Relaxed structures: Al4C3

A uniaxial stress strained Al4C3 along [0001]. Positive strain is tensile. The atoms and the rest of the lattice relaxed, so that the only stress is the imposed one.

Al4C3 (R-3m), +0.8% uniaxial strain along [0001], relaxed in PBEsol (Quantum ESPRESSO):
{"group": "R-3m", "cell": {"a": 3.334, "c": 25.183}, "sites": [["Al", "6c", 0, 0, 0.1299], ["Al", "6c", 0, 0, 0.2935], ["C", "3a", 0, 0, 0], ["C", "6c", 0, 0, 0.2168]]}

Al4C3 (R-3m), +0.8% uniaxial strain along [0001], relaxed in LDA (VASP):
{"group": "R-3m", "cell": {"a": 3.316, "c": 25.029}, "sites": [["Al", "6c", 0, 0, 0.1301], ["Al", "6c", 0, 0, 0.2935], ["C", "3a", 0, 0, 0], ["C", "6c", 0, 0, 0.2168]]}

Al4C3 (R-3m), +0.8% uniaxial strain along [0001], relaxed in r2SCAN (VASP):
{"group": "R-3m", "cell": {"a": 3.331, "c": 25.125}, "sites": [["Al", "6c", 0, 0, 0.1302], ["Al", "6c", 0, 0, 0.2935], ["C", "3a", 0, 0, 0], ["C", "6c", 0, 0, 0.2169]]}

Al4C3 (R-3m), +1.6% uniaxial strain along [0001], relaxed in PBEsol (Quantum ESPRESSO):
{"group": "R-3m", "cell": {"a": 3.331, "c": 25.382}, "sites": [["Al", "6c", 0, 0, 0.1299], ["Al", "6c", 0, 0, 0.2934], ["C", "3a", 0, 0, 0], ["C", "6c", 0, 0, 0.217]]}

Al4C3 (R-3m), +1.6% uniaxial strain along [0001], relaxed in LDA (VASP):
{"group": "R-3m", "cell": {"a": 3.313, "c": 25.228}, "sites": [["Al", "6c", 0, 0, 0.1301], ["Al", "6c", 0, 0, 0.2935], ["C", "3a", 0, 0, 0], ["C", "6c", 0, 0, 0.217]]}

Al4C3 (R-3m), +1.6% uniaxial strain along [0001], relaxed in r2SCAN (VASP):
{"group": "R-3m", "cell": {"a": 3.328, "c": 25.324}, "sites": [["Al", "6c", 0, 0, 0.1301], ["Al", "6c", 0, 0, 0.2935], ["C", "3a", 0, 0, 0], ["C", "6c", 0, 0, 0.2171]]}

Al4C3 (R-3m), +2.4% uniaxial strain along [0001], relaxed in PBEsol (Quantum ESPRESSO):
{"group": "R-3m", "cell": {"a": 3.328, "c": 25.582}, "sites": [["Al", "6c", 0, 0, 0.1299], ["Al", "6c", 0, 0, 0.2934], ["C", "3a", 0, 0, 0], ["C", "6c", 0, 0, 0.2172]]}

Al4C3 (R-3m), +2.4% uniaxial strain along [0001], relaxed in LDA (VASP):
{"group": "R-3m", "cell": {"a": 3.31, "c": 25.426}, "sites": [["Al", "6c", 0, 0, 0.13], ["Al", "6c", 0, 0, 0.2935], ["C", "3a", 0, 0, 0], ["C", "6c", 0, 0, 0.2171]]}

Al4C3 (R-3m), +2.4% uniaxial strain along [0001], relaxed in r2SCAN (VASP):
{"group": "R-3m", "cell": {"a": 3.326, "c": 25.523}, "sites": [["Al", "6c", 0, 0, 0.1301], ["Al", "6c", 0, 0, 0.2935], ["C", "3a", 0, 0, 0], ["C", "6c", 0, 0, 0.2172]]}

Al4C3 (R-3m), +2.4% uniaxial strain along [0001], other dimensions held, relaxed in PBEsol (Quantum ESPRESSO):
{"group": "R-3m", "cell": {"a": 3.337, "c": 25.582}, "sites": [["Al", "6c", 0, 0, 0.1299], ["Al", "6c", 0, 0, 0.2934], ["C", "3a", 0, 0, 0], ["C", "6c", 0, 0, 0.2171]]}

Al4C3 (R-3m), +2.4% uniaxial strain along [0001], other dimensions held, relaxed in LDA (VASP):
{"group": "R-3m", "cell": {"a": 3.319, "c": 25.426}, "sites": [["Al", "6c", 0, 0, 0.13], ["Al", "6c", 0, 0, 0.2935], ["C", "3a", 0, 0, 0], ["C", "6c", 0, 0, 0.2171]]}

Al4C3 (R-3m), +2.4% uniaxial strain along [0001], other dimensions held, relaxed in r2SCAN (VASP):
{"group": "R-3m", "cell": {"a": 3.334, "c": 25.523}, "sites": [["Al", "6c", 0, 0, 0.1301], ["Al", "6c", 0, 0, 0.2934], ["C", "3a", 0, 0, 0], ["C", "6c", 0, 0, 0.2172]]}
